Relaxed structures: Sc4Al3N7

The amount of C in Sc4Al3N7 was varied, by putting it in place of one N atom (site 2 of 7) in cells of 42 and 14 atoms. In each cell the atoms and the lattice relaxed.

C substituting for N (site 2 of 7) in Sc4Al3N7 (R3m), 4.76% C, relaxed in r2SCAN (our DFT code):
42
Lattice="-0.0002 5.2969 -0.0003 4.587 2.6483 -0.0006 -1.5272 -0.8818 -17.4589" pbc="T T T"
Al 1.53 4.415 -17.353
Al 0.002 1.766 -17.345
Al 3.059 1.767 -17.345
N 1.53 0.884 -16.203
N 0.001 3.532 -16.203
N 3.059 3.532 -16.204
Sc 0.002 0.001 -14.892
Sc 1.53 2.649 -14.892
Sc 3.059 5.297 -14.893
N 0.001 1.766 -13.562
N 3.059 1.766 -13.562
N 1.53 4.415 -13.562
Al 1.53 0.884 -12.441
Al 0.001 3.532 -12.441
Al 3.059 3.532 -12.441
N 0.001 0 -11.285
N 1.53 2.649 -11.285
N 3.059 5.297 -11.286
Al 0.001 1.767 -10.121
Al 3.059 1.766 -10.121
Al 1.531 4.415 -10.121
N 0.001 3.532 -9.008
N 3.059 3.533 -9.009
N 1.531 6.18 -9.009
Sc 0.001 0.001 -7.672
Sc 1.53 2.649 -7.672
Sc 3.059 5.297 -7.669
N 0.003 1.765 -6.367
N 3.059 1.769 -6.367
N 1.528 4.414 -6.366
Sc 1.517 0.89 -5.022
Sc 0.013 3.539 -5.022
Sc 3.059 3.517 -5.022
N 0 0 -3.683
N 1.529 2.649 -3.683
C 3.058 5.297 -3.689
Sc 0.011 1.76 -2.345
Sc 3.058 1.778 -2.345
Sc 1.519 4.408 -2.345
N 1.528 0.883 -0.997
N 0 3.531 -0.997
N 3.058 3.53 -0.997

C substituting for N (site 2 of 7) in Sc4Al3N7 (R3m), 4.76% C, relaxed in PBEsol (our DFT code):
42
Lattice="-0.0002 5.2802 -0.0004 4.5724 2.6399 -0.0007 -1.5221 -0.8788 -17.3746" pbc="T T T"
Al 0.002 1.761 -17.267
Al 3.05 1.761 -17.268
Al 1.526 4.401 -17.276
N 1.525 0.881 -16.125
N 0.001 3.521 -16.126
N 3.05 3.521 -16.126
Sc 0.002 0.001 -14.826
Sc 1.525 2.641 -14.826
Sc 3.049 5.281 -14.827
N 0.001 1.761 -13.506
N 3.049 1.761 -13.507
N 1.525 4.401 -13.507
Al 1.525 0.881 -12.385
Al 0.001 3.521 -12.385
Al 3.05 3.521 -12.386
N 0.001 0 -11.228
N 1.525 2.641 -11.228
N 3.049 5.28 -11.229
Al 0.001 1.761 -10.062
Al 3.05 1.761 -10.062
Al 1.526 4.401 -10.062
N 0.001 3.521 -8.95
N 3.05 3.522 -8.951
N 1.526 6.161 -8.951
Sc 0.001 0.001 -7.624
Sc 1.525 2.641 -7.625
Sc 3.049 5.281 -7.622
N 0.003 1.76 -6.329
N 3.05 1.763 -6.329
N 1.523 4.4 -6.329
Sc 1.511 0.888 -4.996
Sc 0.014 3.529 -4.996
Sc 3.049 3.505 -4.996
N 0 0 -3.667
N 1.525 2.64 -3.667
C 3.049 5.28 -3.674
Sc 0.012 1.753 -2.339
Sc 3.049 1.774 -2.339
Sc 1.513 4.394 -2.339
N 1.524 0.88 -1.004
N 0 3.52 -1.004
N 3.048 3.519 -1.004

C substituting for N (site 2 of 7) in Sc4Al3N7 (R3m), 4.76% C, relaxed in BEEF-vdW (VASP):
42
Lattice="-0.0002 5.3293 -0.0003 4.6151 2.6645 -0.0007 -1.5364 -0.887 -17.5541" pbc="T T T"
Al 1.54 4.442 -17.451
Al 0.002 1.777 -17.443
Al 3.079 1.778 -17.443
N 1.54 0.889 -16.294
N 0.001 3.554 -16.294
N 3.079 3.553 -16.294
Sc 0.002 0.001 -14.975
Sc 1.54 2.666 -14.976
Sc 3.078 5.33 -14.976
N 0.001 1.777 -13.636
N 3.078 1.777 -13.636
N 1.54 4.442 -13.636
Al 1.54 0.889 -12.511
Al 0.001 3.554 -12.51
Al 3.078 3.553 -12.511
N 0.002 0.001 -11.346
N 1.54 2.666 -11.347
N 3.078 5.33 -11.347
Al 0.001 1.777 -10.173
Al 3.078 1.777 -10.173
Al 1.54 4.442 -10.173
N 0.001 3.553 -9.057
N 3.078 3.554 -9.057
N 1.54 6.218 -9.057
Sc 0.001 0 -7.709
Sc 1.539 2.665 -7.709
Sc 3.077 5.33 -7.707
N 0.003 1.776 -6.399
N 3.078 1.779 -6.399
N 1.538 4.441 -6.399
Sc 1.528 0.895 -5.046
Sc 3.077 3.541 -5.046
Sc 0.011 3.559 -5.046
N 0 0 -3.703
N 1.539 2.665 -3.703
C 3.077 5.329 -3.709
Sc 0.009 1.772 -2.361
Sc 3.077 1.787 -2.362
Sc 1.53 4.436 -2.361
N 1.538 0.888 -1.003
N 0 3.553 -1.003
N 3.077 3.552 -1.003

C substituting for N (site 2 of 7) in Sc4Al3N7 (R3m), 4.76% C, relaxed in r2SCAN+rVV10 (our DFT code):
42
Lattice="-0.0002 5.2889 -0.0003 4.58 2.6443 -0.0007 -1.5247 -0.8803 -17.4293" pbc="T T T"
Al 0.002 1.764 -17.316
Al 3.055 1.764 -17.317
Al 1.528 4.408 -17.324
N 1.528 0.883 -16.176
N 0.001 3.526 -16.176
N 3.055 3.526 -16.177
Sc 0.002 0.001 -14.867
Sc 1.528 2.646 -14.867
Sc 3.054 5.289 -14.868
N 0.001 1.764 -13.539
N 3.054 1.764 -13.54
N 1.528 4.408 -13.54
Al 1.528 0.882 -12.42
Al 0.001 3.527 -12.42
Al 3.055 3.526 -12.42
N 0.001 0.001 -11.266
N 1.528 2.645 -11.266
N 3.054 5.289 -11.267
Al 0.001 1.764 -10.103
Al 3.055 1.763 -10.103
Al 1.528 4.408 -10.103
N 0.001 3.526 -8.992
N 3.055 3.527 -8.993
N 1.529 6.171 -8.993
Sc 0.001 0.001 -7.658
Sc 1.528 2.645 -7.658
Sc 3.054 5.289 -7.655
N 0.003 1.763 -6.355
N 3.055 1.766 -6.356
N 1.526 4.407 -6.355
Sc 1.515 0.889 -5.013
Sc 0.013 3.534 -5.013
Sc 3.054 3.512 -5.014
N 0 0 -3.677
N 1.527 2.644 -3.677
C 3.054 5.289 -3.683
Sc 0.011 1.757 -2.341
Sc 3.054 1.776 -2.341
Sc 1.516 4.401 -2.341
N 1.526 0.882 -0.995
N 0 3.526 -0.996
N 3.053 3.525 -0.996

C substituting for N (site 2 of 7) in Sc4Al3N7 (R3m), 14.3% C, spin-polarized, relaxed in r2SCAN (our DFT code):
14
Lattice="1.5256 2.6424 0 -1.5256 2.6424 0 0 -1.7616 17.7279" pbc="T T T"
Al 0 0 0.192
N 0 1.762 1.322
Sc 0 3.523 2.646
N 0 0 3.971
Al 0 1.762 5.097
N 0 3.523 6.254
Al 0 0 7.415
N 0 1.762 8.536
Sc 0 3.523 9.864
N 0 0 11.188
Sc 0 1.762 12.509
C 0 3.523 13.984
Sc 0 0 15.464
N 0 1.762 16.789

C substituting for N (site 2 of 7) in Sc4Al3N7 (R3m), 14.3% C, spin-polarized, relaxed in PBEsol (our DFT code):
14
Lattice="1.5208 2.6341 0 -1.5208 2.6341 0 0 -1.7561 17.6343" pbc="T T T"
Al 0 0 0.182
N 0 1.756 1.313
Sc 0 3.512 2.625
N 0 0 3.94
Al 0 1.756 5.066
N 0 3.512 6.223
Al 0 0 7.388
N 0 1.756 8.507
Sc 0 3.512 9.825
N 0 0 11.139
Sc 0 1.756 12.451
C 0 3.512 13.908
Sc 0 0 15.371
N 0 1.756 16.686

C substituting for N (site 2 of 7) in Sc4Al3N7 (R3m), 14.3% C, spin-polarized, relaxed in BEEF-vdW (VASP):
14
Lattice="1.5346 2.658 0 -1.5346 2.658 0 0 -1.772 17.8148" pbc="T T T"
Al 0 0 0.187
N 0 1.772 1.323
Sc 0 3.544 2.656
N 0 0 3.99
Al 0 1.772 5.121
N 0 3.544 6.286
Al 0 0 7.457
N 0 1.772 8.581
Sc 0 3.544 9.919
N 0 0 11.249
Sc 0 1.772 12.579
C 0 3.544 14.052
Sc 0 0 15.529
N 0 1.772 16.866

C substituting for N (site 2 of 7) in Sc4Al3N7 (R3m), 14.3% C, spin-polarized, relaxed in r2SCAN+rVV10 (our DFT code):
14
Lattice="1.5232 2.6383 0 -1.5232 2.6383 0 0 -1.7588 17.7003" pbc="T T T"
Al 0 0 0.191
N 0 1.759 1.32
Sc 0 3.518 2.642
N 0 0 3.965
Al 0 1.759 5.089
N 0 3.518 6.244
Al 0 0 7.404
N 0 1.759 8.523
Sc 0 3.518 9.848
N 0 0 11.17
Sc 0 1.759 12.49
C 0 3.518 13.962
Sc 0 0 15.44
N 0 1.759 16.763

C substituting for N (site 2 of 7) in Sc4Al3N7 (R3m), 14.3% C, spin-polarized, relaxed in HSE06 (our DFT code):
14
Lattice="1.5225 2.637 0 -1.5225 2.637 0 0 -1.758 17.6874" pbc="T T T"
Al 0 0 0.194
N 0 1.758 1.325
Sc 0 3.516 2.642
N 0 0 3.959
Al 0 1.758 5.086
N 0 3.516 6.24
Al 0 0 7.395
N 0 1.758 8.52
Sc 0 3.516 9.837
N 0 0 11.159
Sc 0 1.758 12.473
C 0 3.516 13.952
Sc 0 0 15.436
N 0 1.758 16.75
